Relaxed structures: Ba2SiO4

One point defect at a time was put into Ba2SiO4: O vacancy (site 1 of 3); Ba vacancy (20-fold site). The perfect cell has 28 atoms. Its lattice was held, and the atoms relaxed.

Ba2SiO4 (Pnma), relaxed in PBEsol:
{"group": "Pnma", "cell": {"a": 7.458, "b": 5.751, "c": 10.196}, "sites": [["Ba", "4c", 0.0088, 0.75, 0.6942], ["Ba", "4c", 0.1597, 0.25, 0.9172], ["O", "4c", 0.008, 0.25, 0.5839], ["O", "4c", 0.1935, 0.75, 0.927], ["O", "8d", 0.1917, 0.5157, 0.1494], ["Si", "4c", 0.2274, 0.25, 0.5789]]}

A neutral O vacancy (site 1 of 3) in Ba2SiO4 (Pnma), 28-atom cell, relaxed in PBEsol:
27
Lattice="0 -5.7514 0 -7.4576 0 0 0 0 -10.1957" pbc="T T T"
O -6.063 -1.338 -9.504
O -3.676 -4.297 -9.364
Si -2.04 -4.327 -9.375
Ba -6.261 -4.255 -9.317
O -1.434 -2.968 -8.68
O -1.489 -5.657 -8.596
Ba -3.707 -1.441 -8.262
Ba -7.4 -1.42 -7.088
O -5.172 -2.988 -6.655
O -5.145 -5.675 -6.604
Ba -2.518 -4.327 -5.958
O -7.391 -4.334 -5.936
Si -5.755 -4.324 -5.9
O -2.281 -1.486 -5.821
O -5.157 -4.299 -4.352
Ba -4.878 -1.454 -4.288
Si -1.663 -1.444 -4.283
O -0.026 -1.424 -4.253
O -2.274 -0.09 -3.582
O -2.233 -2.787 -3.524
Ba -0.048 -4.323 -3.113
Ba -3.769 -4.29 -1.968
O -6.045 -2.836 -1.474
O -3.813 -1.453 -0.864
Si -5.485 -1.341 -0.909
Ba -1.236 -1.469 -0.828
O -1.418 -4.382 -0.718

A neutral Ba vacancy (20-fold site) in Ba2SiO4 (Pnma), 28-atom cell, spin-polarized, relaxed in PBEsol:
27
Lattice="0 -5.7514 0 -7.4576 0 0 0 0 -10.1957" pbc="T T T"
O -3.659 -4.314 -9.394
Si -2.028 -4.314 -9.431
O -5.983 -1.438 -9.419
Ba -6.266 -4.314 -9.316
O -1.386 -5.678 -8.789
O -1.386 -2.949 -8.789
Ba -3.612 -1.438 -8.134
Ba -0.07 -1.438 -7.079
O -5.245 -5.699 -6.669
O -5.245 -2.928 -6.669
O -7.289 -4.314 -5.983
Si -5.641 -4.314 -5.91
O -2.412 -1.438 -5.708
O -5.145 -4.314 -4.353
Ba -4.834 -1.438 -4.334
O -0.058 -1.438 -4.334
Si -1.689 -1.438 -4.249
O -2.246 -2.695 -3.353
O -2.246 -0.181 -3.353
Ba -0.106 -4.314 -3.206
Ba -3.83 -4.314 -1.989
O -6.056 -2.785 -1.503
O -6.056 -0.09 -1.503
O -3.814 -1.438 -0.863
Ba -1.197 -1.438 -0.875
O -1.467 -4.314 -0.802
Si -5.446 -1.438 -0.787
